Tetragonal Ca2BiVO6 from first principles

This crystal was built from Ca2SbVO6 (I4/m; itself made from SrTiO3 by substitution) by replacing Sb by Bi.

VASP relaxed the cell in PBE, with PBE PAW potentials (O, Ca_sv, V_sv, Bi_d), a 520 eV cutoff, Gaussian smearing of 0.1 eV. A copy was also relaxed with the machine-learned potential PET-OMat-S.

Computing times, on virtual CPUs of a shared server
Method | k-points | One run
PBE (VASP) | 8×8×8 | 2.2 min on 4 CPUs
PET-OMat-S | n/a | under 1 s on 1 CPU
One run is the wall time to compute the 10-atom cell from scratch, at fixed geometry with those k-points, plus any analysis of its bands, orbitals and charges, which differs between methods.

A machine-learned potential finds that this structure, once disturbed, distorts and gains at least 185 meV per atom. Spin-orbit coupling is left out of the properties listed below, though the crystal holds Bi.

Tetragonal, I4/m (No. 87), with a = 5.686 Å, c = 8.283 Å
O 8h (0.195, 0.360, 0), 4e (0, 0, 0.273)
Ca 4d (0, 1/2, 1/4)
V 2b (0, 0, 1/2)
Bi 2a (0, 0, 0)

Ca has 8 O at 2.48 to 2.85 Å; V has 6 O at 1.88 to 1.91 Å; Bi has 6 O at 2.26 to 2.33 Å.

Band gap (eV): PBE gives 0.69
Formation energy (eV/atom): PBE gives −2.234
Volume per atom (Å³): PBE gives 13.39, PET-OMat-S gives 13.45
Harmonic-mean hole mass (m_e): PBE gives 0.32

In PBE the gap is nearly direct; the valence edge is mainly O p and Bi s; the conduction edge is mainly V d.

At 0 K, PET-OMat-S finds it unstable, with imaginary vibration at the zone centre (down to 174i cm⁻¹).